Relaxed structures: Ti2FeIr

Films of Ti2FeIr with (110) faces were cut to different thicknesses. Each has the bulk's composition, and bare surfaces. The in-plane lattice was held at the bulk's, and all atoms relaxed.

The (110) surface of Ti2FeIr (Fm-3m), 4.3 Å film, spin-polarized, relaxed in PBEsol (our DFT code):
8
Lattice="4.2644 0 0 0 6.0308 0 0 0 15.1322" pbc="T T F"
Ti 0 1.503 6.505
Ti 0 4.528 6.505
Ir 2.132 0 6.621
Fe 2.132 3.015 6.777
Fe 0 0 8.356
Ir 0 3.015 8.511
Ti 2.132 1.513 8.627
Ti 2.132 4.518 8.627

The (110) surface of Ti2FeIr (Fm-3m), 4.3 Å film, spin-polarized, relaxed in r2SCAN (VASP) (doubtful):
8
Lattice="4.3212 0 0 0 6.1111 0 0 0 15.1322" pbc="T T F"
Ti 0 1.515 6.459
Ti 0 4.596 6.459
Fe 2.161 3.056 6.632
Ir 2.161 0 6.668
Fe 0 0 8.5
Ir 0 3.056 8.464
Ti 2.161 1.541 8.674
Ti 2.161 4.57 8.674

The (110) surface of Ti2FeIr (Fm-3m), 6.4 Å film, spin-polarized, relaxed in PBEsol (our DFT code):
12
Lattice="4.2644 0 0 0 6.0308 0 0 0 17.2644" pbc="T T F"
Ti 0 1.513 6.462
Ti 0 4.518 6.462
Ir 2.132 0 6.621
Fe 2.132 3.015 6.722
Fe 0 0 8.632
Ti 2.132 1.517 8.632
Ir 0 3.015 8.632
Ti 2.132 4.514 8.632
Fe 2.132 3.015 10.543
Ir 2.132 0 10.643
Ti 0 1.513 10.803
Ti 0 4.518 10.803

The (110) surface of Ti2FeIr (Fm-3m), 6.4 Å film, spin-polarized, relaxed in r2SCAN (VASP) (doubtful):
12
Lattice="4.3212 0 0 0 6.1111 0 0 0 17.2644" pbc="T T F"
Ti 0 1.524 6.429
Ti 0 4.588 6.429
Ir 2.161 0 6.608
Fe 2.161 3.056 6.562
Fe 0 0 8.632
Ti 2.161 1.519 8.632
Ir 0 3.056 8.632
Ti 2.161 4.592 8.632
Ir 2.161 0 10.656
Fe 2.161 3.056 10.702
Ti 0 1.524 10.836
Ti 0 4.588 10.836

The (110) surface of Ti2FeIr (Fm-3m), 8.5 Å film, spin-polarized, relaxed in PBEsol (our DFT code):
16
Lattice="4.2644 0 0 0 6.0308 0 0 0 19.3966" pbc="T T F"
Ti 0 1.515 6.438
Ti 0 4.516 6.438
Ir 2.132 0 6.64
Fe 2.132 3.015 6.774
Fe 0 0 8.614
Ti 2.132 1.514 8.612
Ir 0 3.015 8.618
Ti 2.132 4.517 8.612
Ir 2.132 0 10.778
Ti 0 1.502 10.785
Fe 2.132 3.015 10.783
Ti 0 4.529 10.785
Fe 0 0 12.623
Ir 0 3.015 12.756
Ti 2.132 1.501 12.958
Ti 2.132 4.53 12.958

The (110) surface of Ti2FeIr (Fm-3m), 8.5 Å film, spin-polarized, relaxed in r2SCAN (VASP) (doubtful):
16
Lattice="4.3212 0 0 0 6.1111 0 0 0 19.3966" pbc="T T F"
Ti 0 1.514 6.409
Ti 0 4.597 6.409
Ir 2.161 0 6.6
Fe 2.161 3.056 6.612
Fe 0 0 8.604
Ti 2.161 1.523 8.607
Ir 0 3.056 8.604
Ti 2.161 4.588 8.607
Ir 2.161 0 10.793
Ti 0 1.533 10.79
Fe 2.161 3.056 10.792
Ti 0 4.579 10.79
Fe 0 0 12.784
Ir 0 3.056 12.797
Ti 2.161 1.542 12.987
Ti 2.161 4.569 12.987
